Relaxed structures from a DFT study of N on O's site in Cu2O (Pn-3m)

They can include metastable forms and reference structures, such as a clean host or a free molecule. Learned potentials proposed many of the starting structures, and made any amorphous part.

A periodic cell (Cu36NO17, charge -1), relaxed in r2SCAN:
54
Lattice="0 -4.2466 -8.4931 -8.4931 0 4.2466 -4.2466 8.4931 0" pbc="T T T"
O -3.178 1.059 -7.426
Cu -4.255 -2.115 -6.358
Cu -6.366 -0.006 -6.368
Cu -2.127 -0.011 -6.364
Cu -4.242 2.125 -6.365
Cu -6.364 4.246 -6.366
O -5.319 -1.062 -5.301
O -1.057 -1.075 -5.322
O -9.539 3.161 -5.333
O -5.324 3.165 -5.299
Cu -8.502 4.249 -4.252
Cu -8.469 -4.22 -4.226
Cu -6.379 -2.146 -4.223
Cu -2.115 -2.117 -4.245
Cu -8.495 -0.011 -4.249
Cu -4.25 0.001 -4.245
Cu -10.606 2.126 -4.244
Cu -6.385 2.104 -4.244
Cu -2.126 2.124 -4.246
Cu -4.245 4.242 -4.249
N -7.414 -3.186 -3.184
O -7.44 1.06 -3.169
O -3.177 1.058 -3.183
O -7.42 5.311 -3.186
Cu -8.464 -2.15 -2.147
Cu -4.233 -2.116 -2.122
Cu -6.359 -0.004 -2.123
Cu -2.121 0.001 -2.118
Cu -8.502 2.129 -2.117
Cu -4.24 2.118 -2.127
Cu -6.371 4.244 -2.122
Cu -10.631 4.258 -2.147
Cu -4.252 6.386 -2.109
O -5.289 -1.053 -1.053
O -9.569 3.183 -1.064
O -5.308 3.179 -1.069
O -5.311 7.445 -1.052
Cu -8.501 0.003 -0.012
Cu -4.232 0.007 0.018
Cu -6.371 2.124 -0.001
Cu -2.123 2.125 -0.008
Cu -8.497 4.237 -0.006
Cu -4.249 4.246 0.003
Cu -10.613 6.373 -0.003
Cu -6.361 6.371 -0.004
O -7.412 5.293 1.046
O -7.429 1.059 1.058
O -3.18 1.08 1.081
O -11.69 5.33 1.067
Cu -6.372 -0.01 2.125
Cu -8.498 2.12 2.119
Cu -10.624 4.261 2.105
Cu -8.475 6.351 2.103
O -9.573 3.193 3.159

A periodic cell (Cu36NO17, charge +1), relaxed in r2SCAN:
54
Lattice="0 -4.2466 -8.4931 -8.4931 0 4.2466 -4.2466 8.4931 0" pbc="T T T"
O -3.191 1.048 -7.431
Cu -4.263 -2.109 -6.353
Cu -4.246 2.116 -6.361
Cu -6.323 4.281 -6.362
Cu -2.138 -0.001 -6.349
O -5.364 -1.09 -5.293
O -1.052 -1.044 -5.297
O -9.528 3.151 -5.309
O -5.309 3.176 -5.291
Cu -8.474 0.002 -4.254
Cu -10.603 2.084 -4.262
Cu -8.414 -4.21 -4.212
Cu -6.423 -2.157 -4.188
Cu -2.12 -2.095 -4.23
Cu -4.295 -0.017 -4.245
Cu -6.376 2.121 -4.233
Cu -2.125 2.111 -4.238
Cu -4.244 4.242 -4.222
Cu -8.519 4.268 -4.244
O -3.195 1.031 -3.204
O -7.439 1.072 -3.167
O -7.453 5.338 -3.185
N -7.415 -3.201 -3.1
Cu -8.466 -2.127 -2.105
Cu -4.279 -2.1 -2.121
Cu -6.342 0.034 -2.108
Cu -2.122 0.003 -2.124
Cu -8.494 2.127 -2.092
Cu -4.238 2.111 -2.147
Cu -10.613 4.251 -2.079
Cu -6.372 4.273 -2.142
Cu -4.244 6.399 -2.11
O -5.304 3.191 -1.099
O -5.264 7.497 -1.054
O -5.287 -1.024 -1.025
O -9.54 3.18 -1.02
Cu -8.496 0.026 0.02
Cu -4.197 0.041 0.006
Cu -6.352 2.135 -0.012
Cu -2.088 2.138 0.01
Cu -4.245 4.24 -0.018
Cu -8.475 4.259 0.011
Cu -10.597 6.408 0.044
Cu -6.317 6.411 -0.018
O -7.38 5.337 1.027
O -7.393 1.068 1.066
O -3.156 1.104 1.092
O -11.682 5.33 1.077
Cu -6.336 -0.025 2.114
Cu -8.461 2.139 2.116
Cu -6.37 4.245 2.114
Cu -10.613 4.263 2.122
Cu -8.443 6.383 2.102
O -9.543 3.195 3.168

A periodic cell (Cu36NO17, atomic moments summing to 1 μB), relaxed in r2SCAN:
54
Lattice="0 -4.2466 -8.4931 -8.4931 0 4.2466 -4.2466 8.4931 0" pbc="T T T"
O -3.189 1.041 -7.438
Cu -2.137 -0.017 -6.367
Cu -4.246 2.11 -6.373
Cu -6.35 4.253 -6.373
Cu -4.27 -2.11 -6.348
O -5.352 -1.08 -5.281
O -1.055 -1.065 -5.318
O -9.544 3.154 -5.321
O -5.322 3.16 -5.305
Cu -8.488 -0.017 -4.266
Cu -10.608 2.085 -4.265
Cu -4.245 4.229 -4.252
Cu -8.525 4.259 -4.252
Cu -6.431 -2.164 -4.213
Cu -2.116 -2.115 -4.248
Cu -4.273 -0.009 -4.243
Cu -6.386 2.105 -4.246
Cu -12.711 4.251 -4.241
N -7.445 -3.22 -3.157
O -3.182 1.045 -3.203
O -7.446 1.053 -3.177
O -7.44 5.315 -3.199
Cu -8.475 -2.144 -2.14
Cu -4.254 -2.117 -2.133
Cu -6.352 0.007 -2.122
Cu -2.124 -0.007 -2.133
Cu -8.504 2.12 -2.114
Cu -4.237 2.11 -2.145
Cu -10.632 4.248 -2.122
Cu -6.376 4.248 -2.142
Cu -4.256 6.376 -2.127
O -9.554 3.184 -1.055
O -5.308 3.177 -1.092
O -5.308 7.441 -1.068
O -5.283 -1.045 -1.048
Cu -8.498 0.009 -0.01
Cu -4.217 0.021 0.007
Cu -10.614 2.12 -0.003
Cu -6.364 2.123 -0.017
Cu -2.114 2.117 -0.005
Cu -8.485 4.239 -0.001
Cu -4.254 4.232 -0.013
Cu -10.605 6.386 0.008
Cu -6.358 6.367 -0.018
O -7.414 1.054 1.05
O -7.41 5.304 1.044
O -3.18 1.09 1.09
O -11.688 5.318 1.053
Cu -6.36 -0.028 2.108
Cu -8.481 2.116 2.109
Cu -10.627 4.244 2.1
Cu -6.368 4.241 2.123
Cu -8.474 6.359 2.107
O -9.564 3.178 3.156

A periodic cell (Cu80NO39, charge -1), relaxed in r2SCAN:
120
Lattice="4.2466 8.4931 8.4931 8.4931 -4.2466 8.4931 4.2466 8.4931 -8.4931" pbc="T T T"
Cu 6.363 6.373 -4.252
Cu 6.376 10.625 -4.249
O 5.307 5.307 -3.185
O 5.306 9.56 -3.188
Cu 6.37 4.247 -2.122
Cu 4.242 6.366 -2.122
Cu 8.488 6.372 -2.126
Cu 6.365 8.501 -2.129
Cu 8.484 10.622 -2.128
O 3.185 3.184 -1.06
O 7.424 7.436 -1.067
O 7.431 11.685 -1.058
Cu 0.016 0.028 0.016
Cu 2.111 2.105 0.018
Cu 4.241 4.243 0.001
Cu 8.497 4.249 0.003
Cu 6.366 6.373 -0.004
Cu 10.616 6.375 -0.003
Cu 8.488 8.494 -0.004
Cu 6.372 10.618 -0.002
Cu 10.614 10.613 0.001
Cu 8.496 12.743 0.005
N 1.064 1.064 1.061
O 5.312 1.063 1.054
O 5.306 5.311 1.059
O 9.555 5.308 1.064
O 5.307 9.556 1.057
O 9.551 9.551 1.061
O 9.558 13.8 1.063
Cu 2.107 0.016 2.098
Cu 4.25 2.13 2.123
Cu 8.497 2.126 2.123
Cu 2.125 4.241 2.129
Cu 6.369 4.249 2.122
Cu 10.615 4.239 2.133
Cu 4.242 6.368 2.125
Cu 8.494 6.368 2.119
Cu 12.76 6.351 2.108
Cu 6.371 8.496 2.119
Cu 10.617 8.486 2.119
Cu 8.49 10.612 2.122
Cu 10.616 12.738 2.122
Cu 8.492 14.867 2.127
O 3.178 -1.065 3.18
O 3.209 3.204 3.202
O 7.431 3.186 3.183
O 11.659 3.164 3.205
O 7.434 7.433 3.177
O 11.679 7.431 3.18
O 7.43 11.676 3.183
O 11.677 11.677 3.186
Cu 4.231 0.003 4.233
Cu 8.484 -0.007 4.248
Cu 6.362 2.128 4.24
Cu 8.501 4.24 4.243
Cu 12.732 4.248 4.241
Cu 6.374 6.379 4.249
Cu 10.627 6.364 4.238
Cu 8.491 8.495 4.245
Cu 12.739 8.488 4.24
Cu 6.37 10.612 4.244
Cu 10.615 10.615 4.246
Cu 8.49 12.739 4.246
Cu 12.74 12.737 4.248
Cu 10.601 2.11 4.262
Cu 4.259 4.264 4.261
O 9.54 1.049 5.319
O 5.292 1.07 5.294
O 5.316 5.326 5.322
O 9.57 5.296 5.301
O 5.308 9.554 5.301
O 9.553 9.556 5.308
O 13.793 9.554 5.308
O 13.798 13.799 5.31
Cu 8.486 -2.123 6.368
Cu 6.349 0.009 6.357
Cu 10.607 -0.01 6.38
Cu 8.487 2.12 6.378
Cu 10.621 4.235 6.372
Cu 6.374 4.255 6.377
Cu 4.245 6.384 6.381
Cu 8.511 6.358 6.359
Cu 12.742 6.37 6.368
Cu 6.375 8.49 6.366
Cu 10.614 8.492 6.369
Cu 14.86 8.497 6.369
Cu 8.486 10.614 6.372
Cu 12.74 10.621 6.372
Cu 14.862 12.74 6.376
O 7.411 -1.046 7.41
O 7.429 3.186 7.437
O 11.676 3.176 7.442
O 7.449 7.414 7.41
O 11.679 7.43 7.43
O 11.68 11.682 7.434
O 15.922 11.686 7.439
Cu 8.482 -0.006 8.492
Cu 10.606 2.12 8.502
Cu 8.495 4.247 8.498
Cu 12.737 4.245 8.495
Cu 6.377 6.373 8.49
Cu 10.615 6.37 8.493
Cu 8.485 8.495 8.485
Cu 12.74 8.494 8.491
Cu 10.618 10.617 8.491
Cu 14.863 10.624 8.496
O 9.548 1.058 9.56
O 9.556 5.31 9.559
O 13.802 9.554 9.552
Cu 8.493 2.123 10.617
Cu 10.613 4.243 10.619
Cu 8.485 6.373 10.612
Cu 12.738 6.37 10.613
Cu 10.612 8.494 10.609
Cu 14.863 8.495 10.616
O 11.676 3.185 11.682
O 11.671 7.429 11.671
Cu 10.61 2.123 12.742
Cu 12.739 4.249 12.739
Cu 10.611 6.368 12.739

A periodic cell (Cu80NO39, charge +1, atomic moments summing to 2.1 μB), relaxed in r2SCAN:
120
Lattice="4.2466 8.4931 8.4931 8.4931 -4.2466 8.4931 4.2466 8.4931 -8.4931" pbc="T T T"
Cu 4.256 8.489 -4.266
Cu 6.367 10.611 -4.257
Cu 6.366 6.376 -4.25
O 5.313 5.308 -3.181
O 5.305 9.551 -3.188
Cu 2.12 4.241 -2.107
Cu 6.371 4.247 -2.115
Cu 4.247 6.368 -2.121
Cu 8.498 6.371 -2.117
Cu 6.368 8.496 -2.123
Cu 8.492 10.61 -2.126
Cu 6.37 12.74 -2.12
O 7.43 7.432 -1.061
O 7.432 11.673 -1.065
O 3.173 3.18 -1.039
Cu 0.015 0.017 0.017
Cu 2.086 2.118 0.032
Cu 6.361 2.123 0.01
Cu 4.237 4.249 0.007
Cu 8.498 4.248 0.006
Cu 6.371 6.37 0.003
Cu 10.639 6.368 0.012
Cu 4.248 8.495 0.004
Cu 8.494 8.492 0
Cu 6.373 10.613 -0.001
Cu 8.496 12.727 0.002
N 1.039 1.07 1.061
O 5.294 1.067 1.07
O 5.307 5.31 1.065
O 9.561 5.309 1.064
O 9.556 9.549 1.063
O 5.309 9.557 1.065
O 9.558 13.787 1.064
Cu 2.072 0.031 2.114
Cu 4.222 2.125 2.128
Cu 8.497 2.125 2.125
Cu 6.368 4.248 2.126
Cu 10.623 4.241 2.123
Cu 4.243 6.372 2.127
Cu 8.498 6.37 2.123
Cu 12.752 6.363 2.113
Cu 6.373 8.498 2.126
Cu 10.62 8.496 2.133
Cu 8.495 10.612 2.125
Cu 6.373 12.741 2.123
Cu 10.62 12.733 2.131
Cu 8.491 14.846 2.129
O 3.161 -1.044 3.176
O 3.188 3.203 3.201
O 7.43 3.184 3.184
O 11.671 3.169 3.189
O 7.439 7.436 3.184
O 11.684 7.437 3.194
O 7.434 11.678 3.185
O 11.679 11.68 3.204
Cu 4.231 0.001 4.241
Cu 6.366 2.124 4.247
Cu 8.501 4.238 4.245
Cu 10.622 6.374 4.249
Cu 4.253 8.497 4.25
Cu 6.377 10.614 4.247
Cu 8.495 12.74 4.25
Cu 8.491 -0.004 4.25
Cu 10.609 2.117 4.255
Cu 4.256 4.254 4.262
Cu 6.38 6.376 4.25
Cu 8.491 8.499 4.255
Cu 12.737 8.503 4.255
Cu 10.613 10.621 4.263
Cu 12.747 12.742 4.258
O 5.303 1.056 5.3
O 9.553 1.053 5.316
O 5.323 5.315 5.317
O 9.565 5.3 5.304
O 5.318 9.554 5.311
O 9.547 9.562 5.324
O 13.802 9.561 5.318
O 13.81 13.801 5.32
Cu 8.512 -2.123 6.387
Cu 6.367 0 6.366
Cu 8.497 2.12 6.379
Cu 6.381 4.248 6.379
Cu 10.62 4.239 6.372
Cu 4.253 6.371 6.378
Cu 8.508 6.362 6.37
Cu 12.741 6.367 6.371
Cu 6.376 8.494 6.382
Cu 10.611 8.495 6.379
Cu 8.481 10.62 6.388
Cu 12.741 10.623 6.382
Cu 14.87 12.731 6.378
O 7.432 -1.055 7.426
O 7.439 3.184 7.441
O 11.684 3.184 7.437
O 7.441 7.418 7.43
O 11.677 7.428 7.434
O 11.675 11.678 7.446
O 15.933 11.677 7.44
Cu 8.492 0.01 8.493
Cu 6.375 2.119 8.499
Cu 10.612 2.134 8.502
Cu 8.498 4.249 8.506
Cu 6.384 6.341 8.487
Cu 10.613 6.372 8.501
Cu 8.474 8.494 8.508
Cu 12.737 8.494 8.495
Cu 14.867 10.616 8.494
O 9.552 1.073 9.562
O 9.55 5.319 9.57
O 13.801 9.555 9.554
Cu 10.619 0.025 10.635
Cu 8.495 2.135 10.626
Cu 10.613 4.251 10.625
Cu 8.475 6.381 10.623
Cu 12.74 6.373 10.62
Cu 10.608 8.497 10.617
O 11.68 3.191 11.685
O 11.673 7.435 11.677
Cu 10.615 2.129 12.746
Cu 10.617 6.371 12.744

A periodic cell (Cu80NO39, atomic moments summing to 1 μB), relaxed in r2SCAN:
120
Lattice="4.2466 8.4931 8.4931 8.4931 -4.2466 8.4931 4.2466 8.4931 -8.4931" pbc="T T T"
Cu 6.371 6.37 -4.245
Cu 6.371 10.636 -4.238
O 5.306 5.309 -3.182
O 5.303 9.561 -3.188
Cu 6.366 4.248 -2.117
Cu 4.24 6.366 -2.12
Cu 8.489 6.374 -2.122
Cu 6.364 8.502 -2.126
Cu 8.487 10.623 -2.126
O 7.423 7.436 -1.064
O 7.426 11.682 -1.06
O 3.153 3.171 -1.032
Cu 0.014 0.006 0.018
Cu 2.074 2.095 0.045
Cu 6.362 2.128 0.004
Cu 4.226 4.24 0.007
Cu 8.499 4.25 0.006
Cu 6.365 6.37 -0.002
Cu 10.625 6.373 0.006
Cu 8.487 8.494 -0.003
Cu 6.369 10.617 -0.001
Cu 10.616 10.611 0.004
Cu 8.492 12.734 0.006
N 1.05 1.028 1.081
O 5.297 1.067 1.06
O 5.302 5.305 1.055
O 9.561 5.308 1.068
O 9.55 9.55 1.062
O 5.306 9.556 1.06
O 9.556 13.788 1.067
Cu 2.109 0.007 2.12
Cu 4.234 2.132 2.122
Cu 8.497 2.13 2.122
Cu 10.629 4.248 2.132
Cu 6.369 4.252 2.12
Cu 12.758 6.346 2.104
Cu 4.243 6.368 2.122
Cu 8.498 6.372 2.121
Cu 6.372 8.498 2.12
Cu 10.617 8.493 2.125
Cu 8.49 10.613 2.124
Cu 10.619 12.731 2.129
Cu 8.489 14.851 2.131
O 3.189 -1.063 3.192
O 3.202 3.207 3.206
O 7.434 3.192 3.181
O 11.667 3.166 3.2
O 7.44 7.44 3.18
O 11.689 7.437 3.179
O 7.429 11.679 3.184
O 11.679 11.674 3.196
Cu 4.242 0.006 4.247
Cu 8.487 -0.005 4.247
Cu 6.37 2.135 4.244
Cu 8.504 4.245 4.244
Cu 12.736 4.244 4.243
Cu 6.382 6.382 4.25
Cu 10.629 6.375 4.24
Cu 4.251 8.495 4.244
Cu 12.738 8.5 4.247
Cu 6.374 10.612 4.244
Cu 10.604 2.114 4.26
Cu 4.266 4.265 4.262
Cu 8.491 8.502 4.254
Cu 10.61 10.621 4.259
Cu 8.489 12.74 4.25
Cu 12.743 12.738 4.252
O 9.547 1.049 5.317
O 5.304 1.075 5.302
O 5.326 5.325 5.322
O 9.572 5.304 5.3
O 5.318 9.548 5.306
O 9.541 9.57 5.324
O 13.796 9.563 5.314
O 13.8 13.806 5.311
Cu 8.503 -2.125 6.372
Cu 6.359 0.006 6.361
Cu 10.603 -0.013 6.387
Cu 8.492 2.119 6.377
Cu 10.62 4.238 6.371
Cu 6.381 4.253 6.381
Cu 4.249 6.379 6.378
Cu 8.514 6.361 6.366
Cu 12.738 6.373 6.37
Cu 6.381 8.481 6.369
Cu 10.609 8.501 6.373
Cu 14.86 8.5 6.372
Cu 8.468 10.621 6.391
Cu 12.738 10.626 6.378
Cu 14.862 12.741 6.37
O 7.421 -1.059 7.413
O 7.434 3.181 7.44
O 11.674 3.178 7.441
O 7.444 7.41 7.425
O 11.675 7.436 7.431
O 11.676 11.685 7.442
O 15.922 11.684 7.43
Cu 8.484 -0.002 8.488
Cu 10.605 2.123 8.503
Cu 8.498 4.245 8.5
Cu 12.736 4.245 8.495
Cu 6.382 6.338 8.482
Cu 10.616 6.372 8.494
Cu 8.474 8.498 8.495
Cu 12.736 8.5 8.492
Cu 14.865 10.622 8.492
O 9.547 1.058 9.56
O 9.557 5.312 9.559
O 13.801 9.559 9.552
Cu 10.621 0.013 10.634
Cu 8.493 2.125 10.62
Cu 10.614 4.245 10.62
Cu 8.492 6.371 10.622
Cu 12.738 6.373 10.614
Cu 10.608 8.499 10.61
Cu 14.862 8.498 10.616
O 11.68 3.187 11.681
O 11.671 7.435 11.671
Cu 10.613 2.128 12.744
Cu 10.616 6.372 12.74

A periodic cell (Cu36NO17, charge +1, net moment 2 μB), relaxed in HSE06:
54
Lattice="0 -4.2466 -8.4931 -8.4931 0 4.2466 -4.2466 8.4931 0" pbc="T T T"
O -3.183 1.043 -7.44
Cu -4.251 -2.112 -6.365
Cu -2.126 -0.004 -6.362
Cu -4.241 2.108 -6.373
Cu -6.349 4.252 -6.383
O -5.328 -1.077 -5.287
O -1.06 -1.053 -5.295
O -9.551 3.172 -5.312
O -5.307 3.177 -5.316
Cu -8.472 0 -4.253
Cu -10.608 2.092 -4.258
Cu -2.124 2.122 -4.251
Cu -4.218 4.243 -4.289
Cu -8.471 -4.226 -4.224
Cu -6.411 -2.144 -4.217
Cu -2.13 -2.111 -4.237
Cu -4.255 -0.001 -4.243
Cu -6.375 2.13 -4.247
Cu -8.523 4.256 -4.239
N -7.458 -3.169 -3.173
O -3.172 1.05 -3.185
O -7.436 1.078 -3.178
O -7.452 5.316 -3.187
Cu -8.489 -2.126 -2.122
Cu -4.283 -2.13 -2.13
Cu -6.362 0.022 -2.118
Cu -2.111 -0.016 -2.125
Cu -8.505 2.13 -2.113
Cu -4.237 2.117 -2.134
Cu -10.667 4.294 -2.124
Cu -6.377 4.251 -2.134
Cu -4.243 6.356 -2.13
O -9.58 3.204 -1.076
O -5.306 3.181 -1.086
O -5.285 7.429 -1.058
O -5.31 -1.055 -1.05
Cu -8.492 0.018 0.006
Cu -4.226 0.002 0.005
Cu -6.361 2.121 -0.013
Cu -2.087 2.106 0.009
Cu -8.5 4.246 -0.007
Cu -4.243 4.231 -0.013
Cu -10.623 6.345 -0.03
Cu -6.362 6.362 -0.017
O -11.672 5.297 1.049
O -7.422 5.3 1.049
O -7.41 1.064 1.072
O -3.176 1.076 1.073
Cu -6.366 0.001 2.14
Cu -10.611 4.249 2.134
Cu -6.366 4.241 2.124
Cu -8.475 6.364 2.12
Cu -8.454 2.11 2.161
O -9.541 3.18 3.183

A periodic cell (Cu36NO17, net moment 1 μB), relaxed in HSE06:
54
Lattice="0 -4.2466 -8.4931 -8.4931 0 4.2466 -4.2466 8.4931 0" pbc="T T T"
O -3.193 1.041 -7.438
Cu -4.263 -2.118 -6.356
Cu -2.132 -0.012 -6.372
Cu -4.251 2.114 -6.377
Cu -6.335 4.261 -6.374
O -5.355 -1.094 -5.286
O -1.058 -1.06 -5.314
O -9.544 3.16 -5.317
O -5.321 3.166 -5.306
Cu -2.122 -2.118 -4.251
Cu -8.494 -0.011 -4.264
Cu -4.277 -0.015 -4.25
Cu -10.615 2.089 -4.265
Cu -4.25 4.241 -4.253
Cu -6.435 -2.173 -4.207
Cu -6.386 2.114 -4.245
Cu -2.124 2.116 -4.25
Cu -12.704 4.257 -4.234
Cu -8.532 4.26 -4.247
O -3.192 1.045 -3.201
O -7.44 1.051 -3.185
O -7.449 5.316 -3.2
N -7.445 -3.216 -3.146
Cu -8.476 -2.139 -2.131
Cu -4.277 -2.124 -2.143
Cu -6.361 -0.001 -2.124
Cu -2.124 -0.006 -2.137
Cu -8.497 2.111 -2.12
Cu -4.247 2.116 -2.14
Cu -10.634 4.241 -2.118
Cu -6.377 4.249 -2.147
Cu -4.247 6.372 -2.133
O -5.283 -1.045 -1.051
O -9.548 3.176 -1.057
O -5.313 3.182 -1.089
O -5.296 7.445 -1.072
Cu -8.489 0.003 -0.007
Cu -4.218 0.019 0.007
Cu -6.364 2.116 -0.021
Cu -2.102 2.117 0.006
Cu -8.484 4.24 -0.002
Cu -4.25 4.229 -0.013
Cu -10.604 6.386 0.009
Cu -6.354 6.372 -0.023
O -7.409 5.309 1.044
O -7.414 1.057 1.052
O -3.171 1.083 1.087
O -11.68 5.313 1.054
Cu -6.355 -0.02 2.107
Cu -8.484 2.118 2.11
Cu -10.625 4.243 2.108
Cu -6.373 4.236 2.123
Cu -8.472 6.364 2.109
O -9.563 3.177 3.162

A periodic cell (Cu36NO17, charge -1), relaxed in HSE06:
54
Lattice="0 -4.2466 -8.4931 -8.4931 0 4.2466 -4.2466 8.4931 0" pbc="T T T"
O -3.181 1.055 -7.428
Cu -4.25 -2.119 -6.359
Cu -6.366 -0.007 -6.369
Cu -2.122 -0.01 -6.371
Cu -4.242 2.128 -6.368
Cu -6.362 4.248 -6.36
O -5.31 -1.061 -5.304
O -1.061 -1.066 -5.312
O -9.536 3.162 -5.331
O -5.326 3.16 -5.292
Cu -4.251 4.249 -4.258
Cu -8.472 -4.224 -4.226
Cu -6.38 -2.141 -4.228
Cu -2.116 -2.125 -4.25
Cu -8.5 -0.014 -4.247
Cu -4.251 0 -4.244
Cu -10.61 2.123 -4.248
Cu -6.386 2.107 -4.236
Cu -2.127 2.124 -4.247
Cu -8.5 4.245 -4.25
N -7.423 -3.183 -3.18
O -7.441 1.053 -3.171
O -3.184 1.06 -3.182
O -7.421 5.309 -3.188
Cu -8.473 -2.141 -2.139
Cu -4.239 -2.12 -2.124
Cu -6.365 -0.012 -2.118
Cu -2.121 0.002 -2.118
Cu -8.5 2.123 -2.122
Cu -4.245 2.123 -2.122
Cu -6.365 4.245 -2.13
Cu -10.63 4.258 -2.141
Cu -4.247 6.384 -2.115
O -9.561 3.179 -1.064
O -5.309 3.185 -1.063
O -5.307 7.441 -1.056
O -5.279 -1.046 -1.045
Cu -8.492 -0.002 -0.01
Cu -4.234 0.015 0.021
Cu -6.371 2.117 -0.006
Cu -2.115 2.131 -0.001
Cu -8.496 4.238 -0.007
Cu -4.242 4.242 0.003
Cu -10.613 6.378 -0.006
Cu -6.36 6.371 -0.004
O -7.417 5.293 1.046
O -7.431 1.057 1.053
O -3.178 1.078 1.077
O -11.692 5.326 1.06
Cu -6.369 -0.007 2.124
Cu -8.495 2.119 2.123
Cu -10.631 4.263 2.108
Cu -8.477 6.353 2.106
O -9.574 3.199 3.155

A periodic cell (Cu36NO17, charge +1, net moment 2 μB), relaxed in DD-RSH-CAM:
54
Lattice="0 -4.2466 -8.4931 -8.4931 0 4.2466 -4.2466 8.4931 0" pbc="T T T"
O -3.17 1.048 -7.439
Cu -4.245 -2.119 -6.371
Cu -2.127 -0.007 -6.353
Cu -4.239 2.115 -6.377
Cu -6.363 4.24 -6.378
O -5.318 -1.071 -5.3
O -1.063 -1.058 -5.294
O -9.557 3.163 -5.31
O -5.294 3.181 -5.302
Cu -6.361 2.116 -4.253
Cu -4.193 4.237 -4.297
Cu -8.475 -4.24 -4.243
Cu -6.423 -2.073 -4.236
Cu -2.13 -2.109 -4.229
Cu -8.437 -0.043 -4.245
Cu -4.244 -0.001 -4.246
Cu -10.605 2.12 -4.23
Cu -2.131 2.12 -4.247
Cu -8.525 4.252 -4.245
N -7.422 -3.172 -3.177
O -7.442 1.069 -3.188
O -3.181 1.053 -3.179
O -7.465 5.318 -3.183
Cu -8.496 -2.125 -2.12
Cu -4.301 -2.14 -2.147
Cu -6.363 0.013 -2.114
Cu -2.116 -0.013 -2.126
Cu -8.506 2.117 -2.119
Cu -4.244 2.126 -2.135
Cu -10.663 4.258 -2.093
Cu -6.375 4.261 -2.127
Cu -4.242 6.364 -2.129
O -5.288 -1.066 -1.062
O -9.57 3.197 -1.073
O -5.308 3.182 -1.083
O -5.298 7.423 -1.069
Cu -8.503 0.015 0.011
Cu -4.221 -0.003 0.004
Cu -6.367 2.133 -0.009
Cu -2.109 2.118 -0.001
Cu -8.49 4.247 -0.006
Cu -4.257 4.241 -0.003
Cu -10.615 6.361 -0.005
Cu -6.365 6.367 -0.013
O -7.41 1.06 1.06
O -3.185 1.073 1.074
O -11.688 5.292 1.056
O -7.426 5.308 1.052
Cu -6.364 0.005 2.138
Cu -8.474 2.118 2.125
Cu -10.608 4.243 2.123
Cu -6.376 4.246 2.124
Cu -8.479 6.356 2.13
O -9.527 3.198 3.188

A periodic cell (Cu36NO17, net moment 1 μB), relaxed in DD-RSH-CAM:
54
Lattice="0 -4.2466 -8.4931 -8.4931 0 4.2466 -4.2466 8.4931 0" pbc="T T T"
O -3.195 1.033 -7.432
Cu -4.26 -2.121 -6.354
Cu -2.128 -0.014 -6.371
Cu -4.249 2.113 -6.374
Cu -6.366 4.252 -6.354
O -5.346 -1.082 -5.287
O -1.058 -1.06 -5.314
O -9.541 3.164 -5.315
O -5.32 3.156 -5.303
Cu -2.121 -2.119 -4.253
Cu -8.494 -0.024 -4.256
Cu -10.618 2.092 -4.255
Cu -4.251 4.242 -4.257
Cu -6.355 -2.211 -4.248
Cu -4.255 -0.002 -4.25
Cu -6.392 2.127 -4.239
Cu -12.729 4.239 -4.239
Cu -8.545 4.268 -4.247
N -7.427 -3.201 -3.179
O -7.438 1.046 -3.188
O -3.188 1.06 -3.188
O -7.461 5.315 -3.202
Cu -8.484 -2.144 -2.133
Cu -4.267 -2.111 -2.139
Cu -6.369 -0.005 -2.119
Cu -2.119 -0.003 -2.14
Cu -8.494 2.111 -2.126
Cu -4.251 2.123 -2.138
Cu -10.611 4.236 -2.135
Cu -6.383 4.252 -2.147
Cu -4.25 6.367 -2.133
O -5.282 -1.044 -1.057
O -9.543 3.172 -1.056
O -5.317 3.187 -1.087
O -5.309 7.431 -1.081
Cu -8.492 0.001 -0.003
Cu -4.236 0.024 0.015
Cu -10.604 2.111 0
Cu -6.368 2.119 -0.021
Cu -2.121 2.133 0.002
Cu -8.476 4.235 -0.009
Cu -4.255 4.233 -0.012
Cu -10.613 6.389 0.004
Cu -6.361 6.363 -0.024
O -7.422 5.311 1.045
O -7.419 1.061 1.062
O -3.185 1.085 1.087
O -11.683 5.314 1.057
Cu -6.366 -0.013 2.128
Cu -8.459 2.115 2.141
Cu -10.626 4.248 2.114
Cu -6.371 4.24 2.108
Cu -8.478 6.361 2.112
O -9.549 3.172 3.148

A periodic cell (Cu36NO17, charge -1), relaxed in DD-RSH-CAM:
54
Lattice="0 -4.2466 -8.4931 -8.4931 0 4.2466 -4.2466 8.4931 0" pbc="T T T"
O -3.181 1.051 -7.428
Cu -4.25 -2.12 -6.359
Cu -2.121 -0.01 -6.372
Cu -4.242 2.129 -6.369
Cu -6.361 4.248 -6.36
O -5.309 -1.059 -5.306
O -1.063 -1.064 -5.311
O -9.532 3.158 -5.335
O -5.329 3.156 -5.289
Cu -4.251 4.251 -4.261
Cu -8.476 -4.229 -4.23
Cu -6.378 -2.137 -4.232
Cu -2.115 -2.126 -4.25
Cu -8.5 -0.015 -4.246
Cu -4.25 0 -4.243
Cu -10.61 2.124 -4.248
Cu -6.388 2.108 -4.234
Cu -2.127 2.124 -4.247
Cu -8.501 4.246 -4.249
N -7.424 -3.183 -3.181
O -7.441 1.057 -3.17
O -3.183 1.06 -3.182
O -7.418 5.31 -3.187
Cu -8.476 -2.137 -2.135
Cu -4.242 -2.12 -2.124
Cu -6.366 -0.014 -2.118
Cu -2.121 0.003 -2.118
Cu -8.501 2.124 -2.123
Cu -4.244 2.122 -2.123
Cu -6.364 4.246 -2.13
Cu -10.626 4.255 -2.136
Cu -4.247 6.384 -2.115
O -9.559 3.178 -1.062
O -5.308 3.184 -1.064
O -5.309 7.439 -1.058
O -5.276 -1.042 -1.041
Cu -8.491 -0.003 -0.011
Cu -4.233 0.017 0.022
Cu -6.371 2.117 -0.008
Cu -2.112 2.131 0
Cu -8.495 4.238 -0.008
Cu -4.241 4.24 0.002
Cu -10.614 6.378 -0.008
Cu -6.36 6.37 -0.003
O -7.431 1.058 1.05
O -7.415 5.292 1.045
O -3.18 1.079 1.078
O -11.693 5.327 1.063
Cu -6.369 -0.007 2.125
Cu -8.494 2.118 2.125
Cu -6.366 4.239 2.124
Cu -10.633 4.265 2.108
Cu -8.475 6.351 2.104
O -9.577 3.202 3.151
